Relaxed structures: MgZn3Te4

Biaxial strain was applied to MgZn3Te4 in the (110) plane. Positive strain is tensile. The atoms and the rest of the lattice relaxed, so that the only stress is the imposed one.

MgZn3Te4 (P-43m), relaxed in LDA (SIESTA):
{"group": "P-43m", "cell": {"a": 6.159}, "sites": [["Mg", "1a", 0, 0, 0], ["Te", "4e", 0.2571, 0.2571, 0.2571], ["Zn", "3c", 0, 0.5, 0.5]]}

MgZn3Te4 (P-43m), -3% biaxial strain in the (110) plane, relaxed in r2SCAN (our DFT code):
{"group": "Cmm2", "cell": {"a": 8.511, "b": 8.997, "c": 6.018}, "sites": [["Mg", "2a", 0, 0, 0.0124], ["Te", "4d", 0.2458, 0.5, 0.7381], ["Te", "4e", 0, 0.2595, 0.2515], ["Zn", "2b", 0, 0.5, 0.9993], ["Zn", "4c", 0.25, 0.25, 0.5046]]}

MgZn3Te4 (P-43m), -3% biaxial strain in the (110) plane, relaxed in PBEsol (our DFT code):
{"group": "Cmm2", "cell": {"a": 8.451, "b": 8.949, "c": 5.976}, "sites": [["Mg", "2a", 0, 0, 0.0154], ["Te", "4d", 0.2462, 0.5, 0.7369], ["Te", "4e", 0, 0.2612, 0.2518], ["Zn", "2b", 0, 0.5, 0.9974], ["Zn", "4c", 0.25, 0.25, 0.5049]]}

MgZn3Te4 (P-43m), -3% biaxial strain in the (110) plane, relaxed in LDA (SIESTA):
{"group": "Cmm2", "cell": {"a": 8.449, "b": 8.964, "c": 5.974}, "sites": [["Mg", "2a", 0, 0, 0.0184], ["Te", "4d", 0.2482, 0.5, 0.7373], ["Te", "4e", 0, 0.2614, 0.2506], ["Zn", "2b", 0, 0.5, 0.9946], ["Zn", "4c", 0.25, 0.25, 0.5056]]}

MgZn3Te4 (P-43m), -1.5% biaxial strain in the (110) plane, relaxed in r2SCAN (our DFT code):
{"group": "Cmm2", "cell": {"a": 8.643, "b": 8.88, "c": 6.111}, "sites": [["Mg", "2a", 0, 0, 0.0059], ["Te", "4d", 0.2443, 0.5, 0.7407], ["Te", "4e", 0, 0.2583, 0.2545], ["Zn", "2b", 0, 0.5, 0.9994], ["Zn", "4c", 0.25, 0.25, 0.5021]]}

MgZn3Te4 (P-43m), -1.5% biaxial strain in the (110) plane, relaxed in PBEsol (our DFT code):
{"group": "Cmm2", "cell": {"a": 8.582, "b": 8.825, "c": 6.068}, "sites": [["Mg", "2a", 0, 0, 0.0067], ["Te", "4d", 0.2438, 0.5, 0.7397], ["Te", "4e", 0, 0.2593, 0.2551], ["Zn", "2b", 0, 0.5, 0.9992], ["Zn", "4c", 0.25, 0.25, 0.5023]]}

MgZn3Te4 (P-43m), -1.5% biaxial strain in the (110) plane, relaxed in LDA (SIESTA):
{"group": "Cmm2", "cell": {"a": 8.579, "b": 8.831, "c": 6.067}, "sites": [["Mg", "2a", 0, 0, 0.0083], ["Te", "4d", 0.2452, 0.5, 0.7403], ["Te", "4e", 0, 0.2591, 0.2541], ["Zn", "2b", 0, 0.5, 0.9978], ["Zn", "4c", 0.25, 0.25, 0.5026]]}

MgZn3Te4 (P-43m), +1.5% biaxial strain in the (110) plane, relaxed in r2SCAN (our DFT code):
{"group": "Cmm2", "cell": {"a": 8.68, "b": 8.906, "c": 6.298}, "sites": [["Mg", "2a", 0, 0, 0.0046], ["Te", "4d", 0.2439, 0.5, 0.7409], ["Te", "4e", 0, 0.258, 0.2552], ["Zn", "2b", 0, 0.5, 0.9998], ["Zn", "4c", 0.25, 0.25, 0.5018]]}

MgZn3Te4 (P-43m), +1.5% biaxial strain in the (110) plane, relaxed in PBEsol (our DFT code):
{"group": "Cmm2", "cell": {"a": 8.612, "b": 8.843, "c": 6.253}, "sites": [["Mg", "2a", 0, 0, 0.0052], ["Te", "4d", 0.2434, 0.5, 0.7398], ["Te", "4e", 0, 0.2591, 0.2558], ["Zn", "2b", 0, 0.5, 0.9996], ["Zn", "4c", 0.25, 0.25, 0.5019]]}

MgZn3Te4 (P-43m), +1.5% biaxial strain in the (110) plane, relaxed in LDA (SIESTA):
{"group": "Cmm2", "cell": {"a": 8.602, "b": 8.841, "c": 6.251}, "sites": [["Mg", "2a", 0, 0, 0.0065], ["Te", "4d", 0.2446, 0.5, 0.7404], ["Te", "4e", 0, 0.2588, 0.2549], ["Zn", "2b", 0, 0.5, 0.9986], ["Zn", "4c", 0.25, 0.25, 0.5022]]}

MgZn3Te4 (P-43m), +3% biaxial strain in the (110) plane, relaxed in r2SCAN (our DFT code):
{"group": "Cmm2", "cell": {"a": 8.598, "b": 9.038, "c": 6.391}, "sites": [["Mg", "2a", 0, 0, 0.0081], ["Te", "4d", 0.2448, 0.5, 0.7393], ["Te", "4e", 0, 0.2586, 0.2538], ["Zn", "2b", 0, 0.5, 0.9997], ["Zn", "4c", 0.25, 0.25, 0.5031]]}

MgZn3Te4 (P-43m), +3% biaxial strain in the (110) plane, relaxed in PBEsol (our DFT code):
{"group": "Cmm2", "cell": {"a": 8.525, "b": 8.974, "c": 6.346}, "sites": [["Mg", "2a", 0, 0, 0.0092], ["Te", "4d", 0.2443, 0.5, 0.738], ["Te", "4e", 0, 0.2599, 0.2542], ["Zn", "2b", 0, 0.5, 0.9994], ["Zn", "4c", 0.25, 0.25, 0.5035]]}

MgZn3Te4 (P-43m), +3% biaxial strain in the (110) plane, relaxed in LDA (SIESTA):
{"group": "Cmm2", "cell": {"a": 8.506, "b": 8.971, "c": 6.344}, "sites": [["Mg", "2a", 0, 0, 0.0111], ["Te", "4d", 0.2457, 0.5, 0.7383], ["Te", "4e", 0, 0.2598, 0.253], ["Zn", "2b", 0, 0.5, 0.9981], ["Zn", "4c", 0.25, 0.25, 0.5041]]}

MgZn3Te4 (P-43m), +3% biaxial strain in the (110) plane, other dimensions held, relaxed in r2SCAN (our DFT code):
{"group": "Cmm2", "cell": {"a": 8.775, "b": 9.038, "c": 6.391}, "sites": [["Mg", "2a", 0, 0, 0.0046], ["Te", "4d", 0.2438, 0.5, 0.7408], ["Te", "4e", 0, 0.258, 0.2554], ["Zn", "2b", 0, 0.5, 0.9997], ["Zn", "4c", 0.25, 0.25, 0.5016]]}

MgZn3Te4 (P-43m), +3% biaxial strain in the (110) plane, other dimensions held, relaxed in PBEsol (our DFT code):
{"group": "Cmm2", "cell": {"a": 8.713, "b": 8.974, "c": 6.346}, "sites": [["Mg", "2a", 0, 0, 0.005], ["Te", "4d", 0.2431, 0.5, 0.7398], ["Te", "4e", 0, 0.259, 0.2561], ["Zn", "2b", 0, 0.5, 0.9998], ["Zn", "4c", 0.25, 0.25, 0.5018]]}

MgZn3Te4 (P-43m), +3% biaxial strain in the (110) plane, other dimensions held, relaxed in LDA (SIESTA):
{"group": "Cmm2", "cell": {"a": 8.71, "b": 8.971, "c": 6.344}, "sites": [["Mg", "2a", 0, 0, 0.0054], ["Te", "4d", 0.2439, 0.5, 0.7403], ["Te", "4e", 0, 0.2586, 0.2552], ["Zn", "2b", 0, 0.5, 0.9995], ["Zn", "4c", 0.25, 0.25, 0.5021]]}
